Relaxed structures from a DFT study of Ga on Ca's site in CaF2 (Fm-3m)

They can include metastable forms and reference structures, such as a clean host or a free molecule. Learned potentials proposed many of the starting structures, and made any amorphous part.

A periodic cell (Ca19F40Ga, charge +1), relaxed in r2SCAN:
60
Lattice="-2.7192 5.4383 8.1575 8.1575 5.4383 2.7192 -8.1575 5.4383 -2.7192" pbc="T T T"
F -7.062 6.5 -1.643
F -4.2 6.8 -1.356
F -4.041 4.071 -1.339
Ca -5.437 5.391 0.006
Ca 0.001 5.441 0.001
Ca -2.756 8.118 -0.044
Ga -0.016 10.875 0.01
Ca -2.705 2.732 0.053
F -1.085 9.806 1.105
F -6.795 6.82 1.244
F 1.338 3.947 1.347
F -1.347 6.922 1.338
F -4.072 4.074 1.367
F -1.364 4.166 1.412
F 1.414 6.704 1.367
F -4.087 6.779 1.393
F 1.433 9.429 1.403
F -3.967 9.495 1.362
Ca 2.751 5.4 2.727
Ca -2.724 5.477 2.75
Ca 0.053 8.147 2.701
Ca -5.437 8.157 2.72
Ca -2.724 10.92 2.72
Ca -0.048 2.761 2.762
F -1.338 6.807 4.042
F -1.36 9.518 3.959
F 1.393 4.098 4.089
F 1.367 6.803 4.075
F 4.063 6.788 4.074
F 6.771 6.876 4.139
F -6.911 9.495 4.077
F -4.111 9.538 4.07
F 1.354 9.527 4.101
F -4.082 12.242 4.085
F -1.379 12.247 4.111
F -1.357 4.08 4.202
F -4.079 6.821 4.192
F -9.801 9.826 4.35
Ca 0.004 5.486 5.443
Ca -2.669 8.198 5.397
Ca 2.722 8.158 5.438
Ca -5.469 10.839 5.433
Ca 0.007 10.917 5.407
Ca -2.771 13.59 5.458
F -1.317 6.898 6.721
F -1.353 9.615 6.747
F 1.385 6.789 6.805
F -4.054 9.388 6.81
F 1.357 9.513 6.791
F 4.086 9.527 6.78
F -4.13 12.146 6.791
F 1.368 12.218 6.766
F -1.37 12.37 6.82
F -3.811 6.506 7.074
Ca -0.013 8.169 8.102
Ca 2.721 10.833 8.15
Ca 0.039 13.561 8.208
F 4.006 9.434 9.485
F 1.327 9.509 9.498
F 1.483 12.236 9.515

A periodic cell (Ca19F40Ga, charge -1), relaxed in r2SCAN:
60
Lattice="-2.7192 5.4383 8.1575 8.1575 5.4383 2.7192 -8.1575 5.4383 -2.7192" pbc="T T T"
F -6.692 6.894 -1.265
Ca -2.716 2.709 -0.022
Ca -5.439 5.438 -0.017
Ca -2.716 8.167 -0.022
F -4.084 4.074 1.327
F -1.366 4.098 1.322
F -4.085 6.801 1.327
F -1.366 6.778 1.322
F -4.126 9.523 1.345
F 1.335 4.098 1.354
F 4.036 4.087 1.36
F -6.8 6.791 1.391
F 1.334 6.779 1.355
F 4.035 6.789 1.36
F -1.467 9.419 1.448
F 1.464 9.421 1.453
Ca -0.009 2.711 2.703
Ca -2.717 5.438 2.679
Ca 2.692 5.438 2.706
Ca -5.439 8.157 2.706
Ca -0.01 8.164 2.704
Ca -2.713 10.876 2.701
F -1.372 4.085 4.023
F -4.075 6.791 4.018
F -1.372 6.79 4.023
F -9.41 9.421 3.964
F 1.339 4.074 4.072
F 1.339 6.802 4.072
F 4.03 6.791 4.064
F -6.754 9.523 4.067
F -4.059 9.513 4.061
F -1.348 9.524 4.109
F 1.357 9.523 4.11
F -4.059 12.239 4.06
F -1.347 12.228 4.11
F 6.689 6.895 4.169
Ca -0.006 5.438 5.429
Ca -2.71 8.146 5.43
Ca 2.718 8.158 5.425
Ga -10.868 10.87 5.428
Ca -5.413 10.876 5.427
Ca -2.711 13.606 5.429
Ca 0.003 10.876 5.452
F -4.187 6.898 6.67
F -1.248 6.896 6.68
F 4.082 9.523 6.738
F 1.406 6.79 6.787
F -6.754 9.523 6.773
F -4.053 9.537 6.778
F -1.351 9.537 6.81
F 1.366 9.512 6.804
F -6.754 12.229 6.773
F -4.053 12.217 6.778
F -1.35 12.217 6.81
F 1.367 12.241 6.804
Ca -2.718 10.877 8.146
Ca 2.723 10.877 8.148
Ca -0.001 8.15 8.152
Ca 0 13.602 8.152
F 3.973 9.418 9.392

A periodic cell (Ca19F40Ga, charge -3), relaxed in r2SCAN:
60
Lattice="-2.7192 5.4383 8.1575 8.1575 5.4383 2.7192 -8.1575 5.4383 -2.7192" pbc="T T T"
F -6.575 6.974 -1.178
Ca -5.436 5.447 -0.004
Ca -0.005 5.434 0
Ca -2.754 8.141 0.048
Ca -2.763 2.745 0.051
F -4.12 4.089 1.341
F -1.392 4.119 1.308
F -1.392 6.75 1.31
F -4.118 6.807 1.347
F 1.301 4.11 1.389
F 3.977 4.113 1.44
F -6.814 6.786 1.435
F 1.297 6.76 1.383
F 3.981 6.779 1.429
F -4.186 9.546 1.378
F -1.608 9.324 1.585
F 1.622 9.315 1.589
Ca -0.001 2.655 2.674
Ca -2.723 5.443 2.747
Ca 2.644 5.445 2.739
Ca -5.484 8.195 2.716
Ca 0 8.224 2.68
Ca -2.707 10.881 2.742
F -9.133 9.171 3.845
F -1.331 4.027 3.905
F -4.125 6.85 3.938
F -1.331 6.854 3.922
F 1.303 4.072 4.084
F 1.304 6.814 4.085
F 3.978 6.789 4.097
F -6.677 9.541 4.107
F -4.027 9.505 4.07
F -4.03 12.253 4.065
F -1.335 9.536 4.181
F 1.339 9.544 4.169
F -1.333 12.219 4.164
F 6.579 6.968 4.266
Ca -0.112 5.443 5.387
Ca -2.704 8.05 5.427
Ca 2.67 8.134 5.433
Ca -5.356 10.879 5.434
Ca -2.707 13.688 5.403
Ca -0.008 10.879 5.514
F -4.406 7.099 6.634
F -1.01 7.11 6.623
F 4.034 9.476 6.641
F 1.475 6.787 6.827
F -6.691 9.547 6.79
F 1.387 9.527 6.846
F -4.006 9.555 6.781
F -6.702 12.217 6.797
F -4.01 12.184 6.785
F 1.385 12.239 6.84
F -1.326 9.569 6.878
F -1.336 12.177 6.87
Ga -2.704 5.378 7.141
Ca 2.827 10.883 8.124
Ca 0.061 8.19 8.216
Ca 0.051 13.572 8.212
F 3.714 9.179 9.288

A periodic cell (Ca19F40Ga, charge -2, atomic moments summing to 0.4 μB), relaxed in r2SCAN:
60
Lattice="-2.7192 5.4383 8.1575 8.1575 5.4383 2.7192 -8.1575 5.4383 -2.7192" pbc="T T T"
F -6.62 6.953 -1.222
Ca -2.759 2.746 0.035
Ca -5.457 5.44 -0.021
Ca -2.758 8.131 0.034
F -4.114 4.087 1.347
F -1.38 4.117 1.325
F -4.113 6.791 1.348
F -1.379 6.759 1.324
F 1.316 4.11 1.371
F 4.007 4.106 1.406
F -6.812 6.786 1.416
F 1.316 6.765 1.371
F 4.007 6.772 1.404
F -4.161 9.527 1.366
F -1.54 9.365 1.498
F 1.541 9.36 1.501
Ca -0.007 2.672 2.683
Ca -2.726 5.439 2.714
Ca 2.668 5.438 2.732
Ca -5.461 8.169 2.714
Ca -0.008 8.204 2.684
Ca -2.7 10.876 2.707
F -9.234 9.262 3.926
F -1.351 4.058 3.976
F -4.1 6.816 3.993
F -1.35 6.818 3.978
F 1.318 4.069 4.079
F 1.318 6.807 4.079
F 3.996 6.79 4.085
F -6.704 9.53 4.087
F -4.035 9.505 4.064
F -1.34 9.531 4.139
F 1.346 9.529 4.136
F -4.036 12.247 4.063
F -1.34 12.222 4.138
F 6.618 6.949 4.215
Ca -0.036 5.438 5.415
Ca -2.704 8.12 5.423
Ca 2.696 8.146 5.434
Ca -5.377 10.876 5.427
Ca -2.704 13.631 5.423
Ca -0.003 10.876 5.482
F -1.078 7.049 6.65
F -4.341 7.051 6.655
F 4.059 9.5 6.71
F 1.453 6.785 6.806
F -6.723 9.537 6.785
F 1.381 9.522 6.826
F -4.031 9.554 6.785
F -1.343 9.557 6.841
F -6.724 12.215 6.785
F -4.031 12.196 6.786
F -1.343 12.193 6.84
F 1.381 12.232 6.826
Ga -2.714 5.436 7.425
Ca 0.048 8.185 8.201
Ca -2.723 10.876 8.15
Ca 2.761 10.876 8.151
Ca 0.046 13.568 8.2
F 3.813 9.261 9.369

A periodic cell (Ca19F40Ga, atomic moments summing to 0.9 μB), relaxed in r2SCAN:
60
Lattice="-2.7192 5.4383 8.1575 8.1575 5.4383 2.7192 -8.1575 5.4383 -2.7192" pbc="T T T"
F -4.086 4.074 -1.356
F -6.817 6.779 -1.381
F -4.083 6.8 -1.358
Ca -2.708 2.71 0.005
Ca -5.444 5.439 -0.01
Ca 0.001 5.439 0.001
Ca -2.707 8.168 0
F -1.335 9.541 1.339
F 1.334 9.546 1.331
F -4.075 4.081 1.364
F -1.356 4.076 1.363
F 1.367 4.078 1.36
F -6.795 6.8 1.353
F -4.075 6.799 1.36
F -1.359 6.803 1.367
F 1.363 6.806 1.358
F -4.07 9.517 1.362
Ca -0.001 2.712 2.71
Ca -2.717 5.439 2.723
Ca 2.724 5.44 2.718
Ca -5.437 8.158 2.72
Ca 0.004 8.169 2.709
Ca -2.708 10.88 2.713
F -1.359 4.079 4.085
F 1.361 4.079 4.077
F -4.079 6.8 4.087
F -1.356 6.805 4.089
F 1.363 6.798 4.076
F 4.088 6.8 4.083
F 6.823 6.777 4.057
F -9.537 9.535 4.097
F -6.803 9.517 4.078
F -4.077 9.517 4.082
F -1.359 9.516 4.073
F 1.363 9.517 4.069
F -4.082 12.236 4.082
F -1.361 12.242 4.073
Ca -0.009 5.439 5.445
Ca -2.718 8.149 5.45
Ca 2.72 8.159 5.438
Ca -5.44 10.876 5.44
Ca 0 10.878 5.436
Ca -2.721 13.605 5.448
F -4.058 6.778 6.822
F -1.387 6.768 6.829
F 1.349 6.8 6.795
F -4.085 9.516 6.799
F -1.362 9.508 6.795
F 1.357 9.518 6.795
F 4.076 9.516 6.808
F -4.081 12.243 6.802
F -1.359 12.237 6.793
F 1.359 12.237 6.799
Ga -2.715 5.44 8.157
Ca -0.009 8.149 8.156
Ca 2.727 10.876 8.169
Ca -0.008 13.604 8.159
F 1.369 9.512 9.515
F 4.107 9.542 9.542
F 1.367 12.238 9.517

A periodic cell (Ca19F40Ga, charge -5), relaxed in r2SCAN:
60
Lattice="-2.7192 5.4383 8.1575 8.1575 5.4383 2.7192 -8.1575 5.4383 -2.7192" pbc="T T T"
Ga -7.716 5.881 -2.092
F -6.211 7.396 -0.699
Ca -2.797 8.146 -0.078
Ca -2.695 2.631 0.038
Ca -5.504 5.356 -0.029
F -1.389 4.184 1.167
F -1.469 6.73 1.162
F -4.258 9.479 1.249
F -4.109 4.088 1.326
F 1.207 4.196 1.349
F 3.96 6.673 1.343
F -4.112 6.779 1.276
F 1.149 6.783 1.297
F -6.777 6.679 1.59
F -1.747 9.171 1.589
F 2.308 8.567 2.344
Ca -2.742 5.401 2.578
Ca -0.108 2.694 2.668
Ca 2.568 5.415 2.651
Ca -5.45 8.125 2.67
Ca 0.033 8.296 2.729
Ca -2.552 10.955 2.667
F -1.51 6.853 3.791
F -9.311 9.252 3.793
F -4.139 6.684 3.926
F -1.385 4.221 3.995
F 3.962 6.614 3.983
F -4.014 9.44 3.968
F 1.26 4.029 4.106
F 1.275 6.712 4.053
F -6.715 9.492 4.06
F -4.01 12.159 4.055
F -1.384 9.606 4.181
F 1.286 9.512 4.314
F -1.254 12.242 4.286
F 5.79 7.768 5.047
Ca 2.751 8.083 5.328
Ca -2.659 8.108 5.433
Ca -5.335 10.81 5.374
Ca -2.711 13.63 5.356
Ca -0.012 5.446 5.492
Ca 0 10.856 5.575
F -0.56 7.544 5.936
F -4.404 7.052 6.431
F -6.538 9.476 6.728
F 4.041 9.479 6.736
F -3.944 9.576 6.67
F -6.644 12.144 6.691
F -4.036 12.264 6.681
F 1.585 6.697 6.757
F 1.404 9.447 6.864
F -1.35 9.62 6.911
F -1.362 12.236 6.874
F 1.331 12.265 6.903
Ca -0.085 8.015 8.109
Ca -2.764 10.912 8.09
Ca 2.679 10.841 8.152
Ca -0.05 13.702 8.273
F 3.981 9.455 9.418
F 1.253 9.472 9.47

A periodic cell (Ca19F40Ga, charge -4, atomic moments summing to 0.4 μB), relaxed in r2SCAN:
60
Lattice="-2.7192 5.4383 8.1575 8.1575 5.4383 2.7192 -8.1575 5.4383 -2.7192" pbc="T T T"
F -3.991 6.695 -1.308
F -6.559 7.066 -1.054
Ca -2.646 8.245 -0.119
Ca -2.732 2.697 0.046
Ca -5.449 5.453 0.011
Ca 0.006 5.436 0.091
F -4.123 4.082 1.29
F -1.407 4.088 1.35
F -1.407 6.78 1.261
F -4.104 6.872 1.317
F 1.298 6.815 1.443
F -4.172 9.573 1.423
F 3.874 4.09 1.466
F 1.241 4.161 1.51
F -6.825 6.771 1.51
F 3.975 6.755 1.457
F 1.505 9.408 1.519
F -1.599 9.295 1.632
Ca -2.749 5.47 2.624
Ca -2.705 10.882 2.742
Ca -0.027 2.704 2.786
Ca 2.646 5.433 2.791
Ca -5.439 8.162 2.777
Ca -0.001 8.226 2.777
F -1.409 6.795 3.848
F -9.146 9.169 3.799
F -1.392 4.123 3.971
F -4.075 6.787 3.99
F 1.366 6.784 4.084
F 4.006 6.821 4.13
F -3.989 9.476 4.13
F -4.028 12.2 4.052
F 1.298 4.072 4.196
F -6.645 9.486 4.184
F -1.358 9.627 4.171
F 1.368 9.553 4.158
F -1.36 12.275 4.223
F 6.663 6.92 4.267
Ca -2.816 13.715 5.444
Ca -0.109 5.545 5.466
Ca -2.584 8.07 5.505
Ca 2.618 8.13 5.532
Ca -5.313 10.855 5.51
Ca -0.027 10.856 5.558
F -0.295 7.814 5.791
F -4.398 7.094 6.549
F 4.088 9.554 6.547
F -6.722 9.497 6.819
F -3.901 12.152 6.831
F 1.49 6.634 6.898
F -4.019 9.539 6.865
F 1.343 9.579 6.857
F -1.29 12.149 6.948
F 1.409 12.221 6.895
F -1.405 9.561 7.005
Ga -2.713 5.42 7.199
Ca 0.013 8.056 8.109
Ca 2.805 10.77 8.202
Ca 0.038 13.588 8.218
F 3.05 8.504 8.483

A periodic cell (Ca19F40Ga, charge +1), relaxed in r2SCAN:
60
Lattice="-2.7192 5.4383 8.1575 8.1575 5.4383 2.7192 -8.1575 5.4383 -2.7192" pbc="T T T"
F -4.159 4.055 -1.362
F -6.601 6.966 -1.201
Ca -2.735 2.737 -0.062
Ca -5.41 5.473 0.021
Ca -2.722 8.11 0.02
F 1.223 9.824 1.199
F 1.39 4.19 1.346
F 1.323 6.921 1.345
F -1.218 9.432 1.25
F -1.351 3.934 1.374
F -4.077 4.066 1.386
F -1.367 6.716 1.421
F -6.811 6.752 1.419
F -4.062 6.788 1.355
F 4 6.77 1.366
F -4.033 9.499 1.352
Ca 0.087 2.711 2.709
Ca -2.716 5.378 2.744
Ca 2.751 5.429 2.732
Ca -5.434 8.123 2.715
Ca -2.704 10.81 2.689
Ca -0.024 8.085 2.776
F 7.162 6.452 3.717
F -1.365 12.219 3.923
F -4.058 6.752 4.012
F -1.381 9.486 4.04
F 1.371 9.46 3.996
F -1.329 4.047 4.116
F 1.386 4.058 4.087
F 1.392 6.744 4.093
F 4.21 6.796 4.08
F -6.838 9.498 4.079
F -4.098 9.496 4.066
F -4.101 12.181 4.058
F -1.344 6.78 4.227
F -9.657 9.436 4.19
Ca 2.723 8.133 5.438
Ca -2.794 8.152 5.441
Ca 0.007 10.816 5.407
Ca -5.462 10.87 5.421
Ca -2.688 13.519 5.376
Ca -0.005 5.377 5.461
F -4.272 6.975 6.624
F -1.34 12.156 6.73
F 1.238 6.795 6.791
F -1.359 9.374 6.782
F 1.365 9.505 6.767
F -4.1 9.631 6.806
F -6.712 12.209 6.787
F 1.352 12.227 6.798
F -4.034 12.361 6.81
F 4.079 9.46 6.877
F -1.719 6.458 7.141
Ca 2.7 10.909 8.132
Ca 0.012 13.549 8.134
Ca 0.026 8.174 8.215
Ca -2.714 10.878 8.154
Ga -2.711 16.067 8.151
F 1.448 9.493 9.514
F 4.218 9.83 9.677

A periodic cell (Ca19F40Ga, charge +1), relaxed in r2SCAN:
60
Lattice="-2.7192 5.4383 8.1575 8.1575 5.4383 2.7192 -8.1575 5.4383 -2.7192" pbc="T T T"
F -6.962 6.565 -1.562
F -4.168 6.809 -1.367
Ca -2.753 8.125 -0.055
Ca -2.707 2.724 0.025
Ca -5.422 5.413 0.006
Ga 0.027 0.133 0.061
F -1.083 9.788 0.994
F 1.324 3.985 1.341
F -4.067 4.074 1.333
F 3.994 4.097 1.35
F -6.794 6.833 1.264
F -1.348 6.91 1.349
F -1.372 4.136 1.407
F 1.401 6.738 1.356
F -4.086 6.787 1.39
F -3.97 9.501 1.362
F 1.421 9.488 1.391
Ca 2.742 5.426 2.729
Ca -2.721 5.481 2.741
Ca -5.445 8.165 2.718
Ca 0.06 8.165 2.689
Ca -2.72 10.915 2.697
Ca -0.021 2.774 2.762
F -1.366 9.52 3.932
F 6.897 6.82 4.037
F -1.382 12.252 4.05
F 1.388 4.118 4.091
F -1.331 6.818 4.067
F 1.368 6.816 4.069
F 4.105 6.798 4.068
F -6.933 9.513 4.071
F -4.108 9.546 4.066
F 1.353 9.542 4.091
F -4.095 12.238 4.065
F -1.345 4.083 4.201
F -4.08 6.836 4.166
F -9.908 9.832 4.358
Ca -2.676 8.189 5.391
Ca 2.723 8.171 5.425
Ca -5.476 10.855 5.42
Ca 0.001 10.932 5.398
Ca -2.783 13.585 5.432
Ca -0.014 5.498 5.451
F 4.097 9.541 6.716
F -1.349 9.599 6.728
F 1.352 6.807 6.792
F -1.397 6.866 6.827
F -4.052 9.361 6.805
F -6.762 9.515 6.801
F 1.351 9.521 6.778
F -4.113 12.092 6.801
F 1.357 12.235 6.762
F -1.369 12.37 6.792
F -3.868 6.427 7.014
Ca -0.005 8.187 8.117
Ca 2.715 10.838 8.132
Ca -2.711 10.87 8.15
Ca 0.019 13.577 8.195
F 3.855 9.289 9.316
F 1.455 12.25 9.505

A periodic cell (Ca19F40Ga, atomic moments summing to 0.9 μB), relaxed in r2SCAN:
60
Lattice="-2.7192 5.4383 8.1575 8.1575 5.4383 2.7192 -8.1575 5.4383 -2.7192" pbc="T T T"
F -6.836 6.73 -1.425
Ca -2.697 2.688 -0.01
Ca -5.418 5.434 -0.003
Ca -2.697 8.179 -0.017
F -4.075 4.07 1.343
F 1.357 4.052 1.35
F -6.793 6.791 1.323
F -4.073 6.792 1.335
F -4.072 9.508 1.347
F -1.334 9.519 1.345
F 1.336 9.557 1.293
F -1.356 4.092 1.36
F -1.362 6.797 1.357
F 1.357 6.805 1.353
Ca -0.022 2.699 2.702
Ca -2.723 5.435 2.71
Ca 2.721 5.429 2.708
Ca -5.433 8.149 2.7
Ca -0.018 8.155 2.703
Ca -2.702 10.876 2.692
F -4.078 6.792 4.048
F 1.363 9.508 4.04
F -1.358 4.067 4.093
F 1.356 4.071 4.065
F -1.358 6.795 4.085
F 1.346 6.79 4.064
F 4.063 6.788 4.064
F 6.77 6.831 4.106
F -6.823 9.503 4.061
F -4.091 9.507 4.069
F -1.365 9.505 4.07
F -9.562 9.558 4.133
F -4.086 12.231 4.067
F -1.362 12.229 4.088
Ca 0.001 5.433 5.419
Ca -2.743 8.141 5.437
Ca 2.72 8.146 5.42
Ga -10.706 10.834 5.445
Ca -5.441 10.867 5.423
Ca -0.001 10.869 5.418
Ca -2.741 13.589 5.43
F -1.39 6.739 6.834
F -4.107 6.827 6.751
F 1.342 6.79 6.782
F -6.809 9.504 6.785
F -4.081 9.526 6.792
F -1.359 9.496 6.785
F 1.357 9.508 6.776
F 4.08 9.508 6.771
F -6.812 12.233 6.785
F -4.085 12.22 6.788
F -1.357 12.242 6.793
F 1.362 12.226 6.777
Ca 0.007 8.158 8.145
Ca -2.725 10.873 8.149
Ca 0.016 13.567 8.146
Ca 2.744 10.871 8.163
F 1.352 9.512 9.501
F 4.073 9.489 9.479
F 1.347 12.225 9.501

A periodic cell (Ca19F40Ga, charge -2, atomic moments summing to 0.4 μB), relaxed in r2SCAN:
60
Lattice="-2.7192 5.4383 8.1575 8.1575 5.4383 2.7192 -8.1575 5.4383 -2.7192" pbc="T T T"
F -6.718 6.916 -1.217
Ca -2.69 2.654 -0.001
Ca -5.442 5.434 -0.022
Ca -2.717 8.16 -0.031
F -1.32 4.195 1.244
F -4.086 4.062 1.318
F 4.033 4.063 1.346
F -4.065 6.795 1.293
F -1.351 6.785 1.3
F 4.027 6.776 1.346
F -4.127 9.494 1.328
F 1.345 4.09 1.351
F -6.758 6.783 1.41
F 1.341 6.761 1.377
F -1.478 9.301 1.522
F 1.514 9.361 1.536
Ca -2.707 5.422 2.64
Ca 2.685 5.416 2.693
Ca 0.017 8.14 2.734
Ca -5.426 8.152 2.709
Ca -2.699 10.896 2.651
Ca 0.01 2.747 2.761
Ga 7.688 5.519 2.77
F -9.284 9.305 3.849
F -4.068 6.773 3.949
F -1.364 4.132 3.998
F -1.381 6.792 3.993
F 3.913 6.753 4.042
F -4.031 9.521 4.019
F 1.354 4.083 4.097
F 1.314 6.796 4.095
F -6.7 9.535 4.083
F -1.302 9.553 4.107
F -4.039 12.225 4.065
F 1.382 9.519 4.151
F -1.262 12.212 4.253
F 6.201 7.46 4.757
Ca -0.011 5.449 5.444
Ca 2.741 8.144 5.437
Ca -2.67 8.19 5.362
Ca -5.381 10.867 5.429
Ca -2.676 13.604 5.407
Ca 0.04 10.868 5.491
F -4.205 7.006 6.484
F -1.224 6.957 6.622
F 4.092 9.517 6.744
F -4.009 9.562 6.742
F 1.424 6.785 6.803
F -6.717 9.519 6.786
F -1.329 9.543 6.815
F 1.381 9.489 6.827
F -6.761 12.213 6.765
F -4.045 12.244 6.764
F 1.382 12.247 6.811
F -1.33 12.199 6.864
Ca -2.697 10.895 8.126
Ca 2.716 10.88 8.134
Ca -0.025 8.117 8.158
Ca 0.008 13.622 8.163
F 3.983 9.428 9.384

A periodic cell (Ca38F78Ga, charge +1), relaxed in r2SCAN:
117
Lattice="-8.1575 5.4383 8.1575 -8.1575 -8.1575 5.4383 8.1575 5.4383 8.1575" pbc="T T T"
F -1.091 -1.092 1.1
Ca -2.738 0.059 2.742
F 1.343 1.35 3.944
F -1.358 -1.349 3.975
F -4.066 -4.057 4.05
F -4.075 -1.326 4.08
F -4.091 1.388 4.096
F -1.38 1.383 4.113
Ca -5.416 -5.414 5.378
Ca -2.717 -2.71 5.425
Ca -5.444 0.015 5.444
Ca -0.009 0.001 5.427
Ca 2.692 2.706 5.398
Ca -2.753 2.74 5.466
F -7.068 -7.075 6.515
F 1.349 1.361 6.741
F -6.799 -4.179 6.788
F -4.086 -4.073 6.768
F -6.798 -1.357 6.8
F -4.079 -1.356 6.796
F -1.362 -1.359 6.799
F -4.089 1.361 6.83
F -1.369 1.361 6.803
F -6.8 1.468 6.805
F -4.211 4.091 6.812
F -1.411 4.091 6.801
F 1.341 4.081 6.786
F 4.033 4.066 6.78
F -7.083 4.368 7.083
Ca -5.441 -2.73 8.149
Ca -0.002 2.725 8.14
Ca -8.214 -5.416 8.172
Ca -8.152 0.009 8.159
Ca -2.715 -0.009 8.168
Ca -5.423 2.699 8.22
Ga 8.138 5.442 8.171
F -9.534 -4.056 9.523
F -6.823 -4.081 9.505
F -4.092 -4.104 9.498
F -6.79 -1.369 9.517
F -4.075 -1.391 9.517
F -9.512 -1.305 9.519
F -6.787 1.321 9.54
F -4.067 1.341 9.538
F -1.338 1.348 9.517
F 1.38 1.374 9.49
F -9.504 1.488 9.51
F -4.038 4.059 9.528
F -1.338 4.07 9.513
F 1.405 4.083 9.505
F 4.206 4.095 9.507
F -1.358 -1.369 9.618
F -6.744 4.013 9.577
Ca 0.06 0.02 10.849
Ca -2.737 -2.777 10.856
Ca -8.158 -2.706 10.881
Ca -10.852 0.038 10.867
Ca -5.409 -0.027 10.891
Ca -8.101 2.699 10.908
Ca -2.695 2.683 10.884
Ca 2.746 2.75 10.862
Ca -5.424 5.379 10.888
Ca 0.002 5.426 10.871
F -6.752 -1.363 12.248
F -3.952 -1.374 12.243
F -12.192 -1.339 12.222
F -9.494 -1.35 12.235
F -1.347 1.233 12.239
F -9.496 1.371 12.238
F 1.375 1.402 12.219
F -4.074 4.045 12.232
F -1.354 4.024 12.234
F 1.367 4.091 12.235
F -4.091 6.767 12.222
F -1.38 6.776 12.222
F 1.333 6.801 12.249
F -6.777 1.347 12.26
F -4.07 1.344 12.265
F -6.792 4.07 12.272
F -1.085 -1.636 12.503
Ca -10.89 -2.716 13.595
Ca -5.426 -2.716 13.597
Ca -8.16 -0.003 13.611
Ca -5.435 2.709 13.626
Ca 0.008 2.712 13.593
Ca -2.721 5.409 13.585
Ca -0.058 8.137 13.576
Ca -2.738 0.013 13.651
F -12.363 -1.367 14.939
F -9.526 1.36 14.946
F -4.08 6.801 14.92
F -1.362 6.769 14.949
F -1.416 9.465 14.902
F -9.565 -1.37 14.952
F -6.816 -1.358 14.964
F -4.12 -1.344 14.979
F -1.406 -1.316 15.001
F -6.808 1.36 15.012
F -4.081 1.358 14.988
F -1.366 1.384 14.958
F -6.811 4.078 14.952
F -4.079 4.079 14.956
F -1.345 4.078 14.953
Ca -10.912 -0.017 16.283
Ca -8.168 2.718 16.324
Ca -2.721 2.749 16.324
Ca -5.44 5.449 16.282
Ca -2.736 8.143 16.254
Ca -5.466 0.015 16.356
F -9.54 1.336 17.638
F -6.798 4.087 17.636
F -4.072 6.816 17.645
F -4.09 1.393 17.692
F -4.075 4.117 17.673
F -6.813 1.369 17.803
Ca -5.428 2.784 19.02
F -6.731 4.158 20.326

A periodic cell (Ca38F78Ga, charge -1), relaxed in r2SCAN:
117
Lattice="-8.1575 5.4383 8.1575 -8.1575 -8.1575 5.4383 8.1575 5.4383 8.1575" pbc="T T T"
F -1.471 -1.471 1.467
Ca -2.723 0 2.718
F -4.073 -4.073 4.069
F -4.088 -1.361 4.087
F -1.354 -1.356 4.115
F -4.085 1.366 4.081
F -1.358 1.353 4.126
F 1.357 1.353 4.124
Ca -5.438 -5.438 5.436
Ca -2.72 -2.715 5.432
Ca -5.441 0.004 5.44
Ca -2.716 2.716 5.443
Ca 2.715 2.717 5.443
Ca -0.001 0.001 5.454
F -6.691 3.972 6.69
F -4.076 -4.071 6.799
F -6.803 -4.041 6.791
F -6.796 -1.36 6.798
F -4.079 -1.36 6.795
F -1.366 -1.36 6.797
F -6.803 1.322 6.799
F -4.075 1.351 6.795
F -1.359 1.361 6.818
F 1.359 1.36 6.82
F -4.032 4.082 6.801
F -1.346 4.074 6.799
F 1.344 4.074 6.797
F 4.03 4.082 6.804
F -6.69 -6.693 6.907
Ca -8.158 -5.443 8.158
Ca -5.441 -2.723 8.153
Ca -8.158 -0.016 8.158
Ca -2.72 -0.003 8.16
Ca -5.437 2.718 8.155
Ca -0.001 2.717 8.164
Ga -8.157 5.436 8.158
Ca -2.701 5.438 8.157
Ca 2.698 5.438 8.156
F -9.52 -4.08 9.52
F -6.796 -4.08 9.523
F -4.085 -4.084 9.509
F -9.519 -1.382 9.519
F -6.798 -1.381 9.516
F -4.088 -1.358 9.509
F -1.355 -1.363 9.473
F -9.512 1.313 9.51
F -6.802 1.313 9.511
F -4.073 1.355 9.52
F -1.365 1.364 9.518
F 1.364 1.365 9.516
F -4.036 4.082 9.513
F -1.344 4.079 9.519
F 1.342 4.08 9.522
F 4.032 4.085 9.511
F -6.69 3.971 9.619
Ca -8.159 -2.727 10.875
Ca -2.722 -2.719 10.875
Ca -10.873 -0.006 10.873
Ca -5.444 -0.006 10.873
Ca -0.002 0.001 10.879
Ca -8.158 2.717 10.872
Ca -2.716 2.725 10.878
Ca 2.714 2.725 10.878
Ca -5.437 5.438 10.876
Ca -0.001 5.447 10.876
F -1.475 -1.247 12.127
F -12.192 -1.366 12.24
F -9.502 -1.362 12.23
F -6.817 -1.361 12.232
F -4.126 -1.364 12.239
F -9.523 1.355 12.235
F -6.795 1.355 12.233
F -4.087 1.364 12.23
F -1.357 1.408 12.24
F 1.353 1.406 12.242
F -4.072 4.077 12.242
F -1.362 4.1 12.235
F 1.359 4.101 12.232
F -4.074 6.803 12.242
F -1.364 6.799 12.228
F 1.36 6.798 12.231
F -6.804 4.082 12.275
Ca -8.16 0.002 13.586
Ca -2.722 0.001 13.596
Ca -5.44 2.722 13.591
Ca -0.001 2.735 13.594
Ca -2.719 5.442 13.598
Ca -0.002 8.162 13.593
F -1.472 9.409 14.842
F -12.191 -1.363 14.947
F -9.519 1.359 14.93
F -6.8 1.358 14.933
F -9.504 -1.356 14.954
F -6.814 -1.354 14.952
F -4.129 -1.363 14.951
F -4.085 1.368 14.956
F -1.356 1.398 14.952
F -6.793 4.079 14.953
F -4.08 4.078 14.956
F -1.363 4.079 14.953
F -4.084 6.79 14.952
F -1.356 6.759 14.961
F -1.472 -1.251 15.064
Ca -10.875 0.002 16.307
Ca -5.444 0.003 16.308
Ca -8.158 2.718 16.297
Ca -2.718 2.714 16.311
Ca -5.44 5.434 16.318
Ca -2.722 8.157 16.315
F -9.516 1.366 17.626
F -6.802 1.366 17.626
F -6.806 4.075 17.635
F -4.074 1.353 17.67
F -4.072 4.08 17.665
F -4.087 6.792 17.681
Ca -5.438 2.719 19.032
F -6.687 4.19 20.282
